Relaxed structures: Mg14CuMnO16

In Mg14CuMnO16, every Mn atom was replaced by Fe or Co. Each began in the structure of Mg14CuMnO16, and the atoms and the lattice relaxed within its symmetry.

Mg14CuFeO16 (P4/mmm), spin-polarized, relaxed in PBEsol (VASP):
{"group": "P4/mmm", "cell": {"a": 8.455, "c": 4.193}, "sites": [["Cu", "1c", 0.5, 0.5, 0], ["Fe", "1a", 0, 0, 0], ["Mg", "2f", 0, 0.5, 0], ["Mg", "4j", 0.2533, 0.2533, 0], ["Mg", "4m", 0, 0.2518, 0.5], ["Mg", "4o", 0.2519, 0.5, 0.5], ["O", "1b", 0, 0, 0.5], ["O", "1d", 0.5, 0.5, 0.5], ["O", "2e", 0, 0.5, 0.5], ["O", "4k", 0.2495, 0.2495, 0.5], ["O", "4l", 0, 0.2478, 0], ["O", "4n", 0.2407, 0.5, 0]]}

Mg14CuFeO16 (P4/mmm), spin-polarized, relaxed in LDA (our DFT code):
{"group": "P4/mmm", "cell": {"a": 8.353, "c": 4.141}, "sites": [["Cu", "1c", 0.5, 0.5, 0], ["Fe", "1a", 0, 0, 0], ["Mg", "2f", 0, 0.5, 0], ["Mg", "4j", 0.2533, 0.2533, 0], ["Mg", "4m", 0, 0.2519, 0.5], ["Mg", "4o", 0.252, 0.5, 0.5], ["O", "1b", 0, 0, 0.5], ["O", "1d", 0.5, 0.5, 0.5], ["O", "2e", 0, 0.5, 0.5], ["O", "4k", 0.2495, 0.2495, 0.5], ["O", "4l", 0, 0.2479, 0], ["O", "4n", 0.241, 0.5, 0]]}

Mg14CuCoO16 (P4/mmm), spin-polarized, relaxed in PBEsol (VASP):
{"group": "P4/mmm", "cell": {"a": 8.437, "c": 4.179}, "sites": [["Co", "1a", 0, 0, 0], ["Cu", "1c", 0.5, 0.5, 0], ["Mg", "2f", 0, 0.5, 0], ["Mg", "4j", 0.2512, 0.2512, 0], ["Mg", "4m", 0, 0.2501, 0.5], ["Mg", "4o", 0.2512, 0.5, 0.5], ["O", "1b", 0, 0, 0.5], ["O", "1d", 0.5, 0.5, 0.5], ["O", "2e", 0, 0.5, 0.5], ["O", "4k", 0.2497, 0.2497, 0.5], ["O", "4l", 0, 0.2488, 0], ["O", "4n", 0.2436, 0.5, 0]]}

Mg14CuCoO16 (P4/mmm), spin-polarized, relaxed in LDA (our DFT code) (doubtful):
{"group": "P4/mmm", "cell": {"a": 8.296, "c": 4.142}, "sites": [["Co", "1a", 0, 0, 0], ["Cu", "1c", 0.5, 0.5, 0], ["Mg", "2f", 0, 0.5, 0], ["Mg", "4j", 0.2513, 0.2513, 0], ["Mg", "4m", 0, 0.2471, 0.5], ["Mg", "4o", 0.2515, 0.5, 0.5], ["O", "1b", 0, 0, 0.5], ["O", "1d", 0.5, 0.5, 0.5], ["O", "2e", 0, 0.5, 0.5], ["O", "4k", 0.2497, 0.2497, 0.5], ["O", "4l", 0, 0.2383, 0], ["O", "4n", 0.2397, 0.5, 0]]}
